Relaxed structures: MgZn5S5Se

In MgZn5S5Se, one S atom in 20 (site 4 of 5) was replaced by P, Cl or As. All runs used one cell of 48 atoms, in which the atoms and the lattice relaxed.

MgZn5S5Se (R3m), relaxed in r2SCAN:
{"group": "R3m", "cell": {"a": 3.873, "c": 57.072}, "sites": [["Mg", "3a", 0, 0, 0.9995], ["S", "3a", 0, 0, 0.1817], ["S", "3a", 0, 0, 0.4023], ["S", "3a", 0, 0, 0.569], ["S", "3a", 0, 0, 0.6816], ["S", "3a", 0, 0, 0.9565], ["Se", "3a", 0, 0, 0.7924], ["Zn", "3a", 0, 0, 0.2226], ["Zn", "3a", 0, 0, 0.4432], ["Zn", "3a", 0, 0, 0.6099], ["Zn", "3a", 0, 0, 0.7226], ["Zn", "3a", 0, 0, 0.8353]]}

MgZn5S5Se (R3m), relaxed in PBEsol:
{"group": "R3m", "cell": {"a": 3.85, "c": 56.8}, "sites": [["Mg", "3a", 0, 0, 0.9994], ["S", "3a", 0, 0, 0.1816], ["S", "3a", 0, 0, 0.4024], ["S", "3a", 0, 0, 0.5688], ["S", "3a", 0, 0, 0.6819], ["S", "3a", 0, 0, 0.9562], ["Se", "3a", 0, 0, 0.7925], ["Zn", "3a", 0, 0, 0.2225], ["Zn", "3a", 0, 0, 0.4432], ["Zn", "3a", 0, 0, 0.6097], ["Zn", "3a", 0, 0, 0.7227], ["Zn", "3a", 0, 0, 0.8354]]}

P substituting for S (site 4 of 5) in MgZn5S5Se (R3m), 1 in 20, spin-polarized, relaxed in r2SCAN:
{"group": "R3m", "cell": {"a": 7.734, "c": 57.411}, "sites": [["Mg", "3a", 0, 0, 0.0005], ["Mg", "9b", 0.1686, 0.3372, 0.3347], ["P", "3a", 0, 0, 0.3172], ["S", "3a", 0, 0, 0.0435], ["S", "3a", 0, 0, 0.4311], ["S", "3a", 0, 0, 0.5975], ["S", "3a", 0, 0, 0.8183], ["S", "9b", 0, 0.5, 0.8182], ["S", "9b", 0.0015, 0.5007, 0.597], ["S", "9b", 0.1667, 0.3335, 0.6514], ["S", "9b", 0.1669, 0.3337, 0.7646], ["S", "9b", 0.1674, 0.3348, 0.3775], ["Se", "3a", 0, 0, 0.2073], ["Se", "9b", 0.0008, 0.5004, 0.2072], ["Zn", "3a", 0, 0, 0.1646], ["Zn", "3a", 0, 0, 0.2776], ["Zn", "3a", 0, 0, 0.3902], ["Zn", "3a", 0, 0, 0.557], ["Zn", "3a", 0, 0, 0.7775], ["Zn", "9b", 0.0003, 0.5001, 0.1645], ["Zn", "9b", 0.0011, 0.5005, 0.5566], ["Zn", "9b", 0.1669, 0.3338, 0.1109], ["Zn", "9b", 0.1672, 0.3343, 0.724], ["Zn", "9b", 0.1672, 0.3344, 0.6105]]}

P substituting for S (site 4 of 5) in MgZn5S5Se (R3m), 1 in 20, spin-polarized, relaxed in PBEsol:
{"group": "R3m", "cell": {"a": 7.687, "c": 57.155}, "sites": [["Mg", "3a", 0, 0, 0.5006], ["Mg", "9b", 0.1682, 0.3364, 0.8348], ["P", "3a", 0, 0, 0.817], ["S", "3a", 0, 0, 0.0974], ["S", "3a", 0, 0, 0.3183], ["S", "3a", 0, 0, 0.5438], ["S", "3a", 0, 0, 0.9312], ["S", "9b", 0.0001, 0.5, 0.3183], ["S", "9b", 0.0001, 0.5, 0.8178], ["S", "9b", 0.0015, 0.5007, 0.0969], ["S", "9b", 0.1669, 0.3338, 0.2647], ["S", "9b", 0.1674, 0.3348, 0.8777], ["Se", "3a", 0, 0, 0.7072], ["Se", "9b", 0.0009, 0.5005, 0.7071], ["Zn", "3a", 0, 0, 0.057], ["Zn", "3a", 0, 0, 0.2775], ["Zn", "3a", 0, 0, 0.6645], ["Zn", "3a", 0, 0, 0.7773], ["Zn", "3a", 0, 0, 0.8904], ["Zn", "9b", 0.0003, 0.5001, 0.6644], ["Zn", "9b", 0.0012, 0.5006, 0.0566], ["Zn", "9b", 0.1669, 0.3338, 0.6109], ["Zn", "9b", 0.1672, 0.3343, 0.1104], ["Zn", "9b", 0.1672, 0.3344, 0.2241]]}

P substituting for S (site 4 of 5) in MgZn5S5Se (R3m), 1 in 20, spin-polarized, relaxed in HSE06:
{"group": "R3m", "cell": {"a": 7.781, "c": 57.694}, "sites": [["Mg", "3a", 0, 0, 0.4995], ["Mg", "9b", 0.0052, 0.5026, 0.4986], ["P", "3a", 0, 0, 0.1828], ["S", "3a", 0, 0, 0.0691], ["S", "3a", 0, 0, 0.4566], ["S", "3a", 0, 0, 0.6817], ["S", "3a", 0, 0, 0.9023], ["S", "9b", 0.0004, 0.5002, 0.0689], ["S", "9b", 0.0004, 0.5002, 0.1816], ["S", "9b", 0.0015, 0.5007, 0.4561], ["S", "9b", 0.1667, 0.3334, 0.0151], ["S", "9b", 0.1676, 0.3352, 0.2362], ["Se", "3a", 0, 0, 0.2926], ["Se", "9b", 0.1671, 0.3342, 0.626], ["Zn", "3a", 0, 0, 0.1099], ["Zn", "3a", 0, 0, 0.2228], ["Zn", "3a", 0, 0, 0.3353], ["Zn", "3a", 0, 0, 0.7225], ["Zn", "3a", 0, 0, 0.943], ["Zn", "9b", 0.0005, 0.5002, 0.7225], ["Zn", "9b", 0.001, 0.5005, 0.2227], ["Zn", "9b", 0.0011, 0.5005, 0.1095], ["Zn", "9b", 0.1668, 0.3336, 0.6688], ["Zn", "9b", 0.1673, 0.3345, 0.2767]]}

Cl substituting for S (site 4 of 5) in MgZn5S5Se (R3m), 1 in 20, relaxed in r2SCAN:
{"group": "R3m", "cell": {"a": 7.778, "c": 57.343}, "sites": [["Cl", "3a", 0, 0, 0.1793], ["Mg", "3a", 0, 0, 0.4988], ["Mg", "9b", 0.0162, 0.5081, 0.498], ["S", "3a", 0, 0, 0.0683], ["S", "3a", 0, 0, 0.4562], ["S", "3a", 0, 0, 0.6816], ["S", "3a", 0, 0, 0.9024], ["S", "9b", 0.0002, 0.5001, 0.0687], ["S", "9b", 0.0016, 0.5008, 0.1817], ["S", "9b", 0.1668, 0.3337, 0.7893], ["S", "9b", 0.167, 0.334, 0.0148], ["S", "9b", 0.1698, 0.3397, 0.2358], ["Se", "3a", 0, 0, 0.2919], ["Se", "9b", 0.1674, 0.3348, 0.626], ["Zn", "3a", 0, 0, 0.109], ["Zn", "3a", 0, 0, 0.2326], ["Zn", "3a", 0, 0, 0.3353], ["Zn", "3a", 0, 0, 0.7225], ["Zn", "3a", 0, 0, 0.9433], ["Zn", "9b", 0.0009, 0.5004, 0.1093], ["Zn", "9b", 0.1667, 0.3335, 0.6691], ["Zn", "9b", 0.1669, 0.3339, 0.0557], ["Zn", "9b", 0.1679, 0.3358, 0.5561], ["Zn", "9b", 0.1689, 0.3378, 0.2772]]}

Cl substituting for S (site 4 of 5) in MgZn5S5Se (R3m), 1 in 20, relaxed in PBEsol:
{"group": "R3m", "cell": {"a": 7.732, "c": 57.047}, "sites": [["Cl", "3a", 0, 0, 0.6799], ["Mg", "3a", 0, 0, 0.9986], ["Mg", "9b", 0.0161, 0.508, 0.9979], ["S", "3a", 0, 0, 0.1816], ["S", "3a", 0, 0, 0.4025], ["S", "3a", 0, 0, 0.5682], ["S", "3a", 0, 0, 0.9559], ["S", "9b", 0.0002, 0.5001, 0.5686], ["S", "9b", 0.002, 0.501, 0.682], ["S", "9b", 0.1669, 0.3339, 0.289], ["S", "9b", 0.167, 0.3341, 0.5148], ["S", "9b", 0.17, 0.34, 0.7359], ["Se", "3a", 0, 0, 0.792], ["Se", "9b", 0.1673, 0.3347, 0.1261], ["Zn", "3a", 0, 0, 0.2225], ["Zn", "3a", 0, 0, 0.4434], ["Zn", "3a", 0, 0, 0.6088], ["Zn", "3a", 0, 0, 0.7324], ["Zn", "3a", 0, 0, 0.8354], ["Zn", "9b", 0.0007, 0.5004, 0.6092], ["Zn", "9b", 0.1667, 0.3334, 0.1692], ["Zn", "9b", 0.167, 0.334, 0.5556], ["Zn", "9b", 0.1681, 0.3361, 0.0563], ["Zn", "9b", 0.1688, 0.3375, 0.7772]]}

Cl substituting for S (site 4 of 5) in MgZn5S5Se (R3m), 1 in 20, relaxed in HSE06:
{"group": "R3m", "cell": {"a": 7.826, "c": 57.791}, "sites": [["Cl", "3a", 0, 0, 0.8217], ["Mg", "3a", 0, 0, 0.5012], ["Mg", "9b", 0.1746, 0.3492, 0.8355], ["S", "3a", 0, 0, 0.0977], ["S", "3a", 0, 0, 0.3183], ["S", "3a", 0, 0, 0.5436], ["S", "3a", 0, 0, 0.9314], ["S", "9b", 0.0003, 0.5001, 0.544], ["S", "9b", 0.0003, 0.5002, 0.3184], ["S", "9b", 0.0066, 0.5033, 0.0974], ["S", "9b", 0.1667, 0.3335, 0.2645], ["S", "9b", 0.167, 0.334, 0.1521], ["Se", "3a", 0, 0, 0.708], ["Se", "9b", 0.0016, 0.5008, 0.7073], ["Zn", "3a", 0, 0, 0.0567], ["Zn", "3a", 0, 0, 0.2775], ["Zn", "3a", 0, 0, 0.6646], ["Zn", "3a", 0, 0, 0.7661], ["Zn", "3a", 0, 0, 0.8909], ["Zn", "9b", 0.0003, 0.5001, 0.2776], ["Zn", "9b", 0.0003, 0.5001, 0.6642], ["Zn", "9b", 0.003, 0.5015, 0.7774], ["Zn", "9b", 0.0047, 0.5023, 0.0562], ["Zn", "9b", 0.1674, 0.3348, 0.224]]}

As substituting for S (site 4 of 5) in MgZn5S5Se (R3m), 1 in 20, spin-polarized, relaxed in r2SCAN:
{"group": "R3m", "cell": {"a": 7.742, "c": 57.522}, "sites": [["As", "3a", 0, 0, 0.817], ["Mg", "3a", 0, 0, 0.5006], ["Mg", "9b", 0.1715, 0.343, 0.8352], ["S", "3a", 0, 0, 0.0974], ["S", "3a", 0, 0, 0.3183], ["S", "3a", 0, 0, 0.5436], ["S", "3a", 0, 0, 0.9311], ["S", "9b", 0.0001, 0.5001, 0.3183], ["S", "9b", 0.0033, 0.5016, 0.0966], ["S", "9b", 0.1669, 0.3337, 0.1514], ["S", "9b", 0.1669, 0.3339, 0.2648], ["S", "9b", 0.1678, 0.3356, 0.8778], ["Se", "3a", 0, 0, 0.7073], ["Se", "9b", 0.0014, 0.5007, 0.707], ["Zn", "3a", 0, 0, 0.0569], ["Zn", "3a", 0, 0, 0.2776], ["Zn", "3a", 0, 0, 0.6646], ["Zn", "3a", 0, 0, 0.776], ["Zn", "3a", 0, 0, 0.8903], ["Zn", "9b", 0.0004, 0.5002, 0.6645], ["Zn", "9b", 0.002, 0.501, 0.0563], ["Zn", "9b", 0.167, 0.334, 0.611], ["Zn", "9b", 0.1671, 0.3341, 0.1104], ["Zn", "9b", 0.1674, 0.3349, 0.2243]]}

As substituting for S (site 4 of 5) in MgZn5S5Se (R3m), 1 in 20, spin-polarized, relaxed in PBEsol:
{"group": "R3m", "cell": {"a": 7.694, "c": 57.273}, "sites": [["As", "3a", 0, 0, 0.8166], ["Mg", "3a", 0, 0, 0.5007], ["Mg", "9b", 0.1714, 0.3428, 0.8354], ["S", "3a", 0, 0, 0.0973], ["S", "3a", 0, 0, 0.3183], ["S", "3a", 0, 0, 0.5439], ["S", "3a", 0, 0, 0.9312], ["S", "9b", 0.0002, 0.5001, 0.3183], ["S", "9b", 0.0034, 0.5017, 0.0965], ["S", "9b", 0.1668, 0.3336, 0.1511], ["S", "9b", 0.167, 0.3339, 0.2649], ["S", "9b", 0.1678, 0.3355, 0.8781], ["Se", "3a", 0, 0, 0.7072], ["Se", "9b", 0.0015, 0.5008, 0.7069], ["Zn", "3a", 0, 0, 0.0569], ["Zn", "3a", 0, 0, 0.2777], ["Zn", "3a", 0, 0, 0.6646], ["Zn", "3a", 0, 0, 0.7756], ["Zn", "3a", 0, 0, 0.8905], ["Zn", "9b", 0.0004, 0.5002, 0.6644], ["Zn", "9b", 0.0022, 0.5011, 0.0563], ["Zn", "9b", 0.167, 0.3339, 0.1103], ["Zn", "9b", 0.167, 0.334, 0.6111], ["Zn", "9b", 0.1675, 0.3351, 0.2245]]}
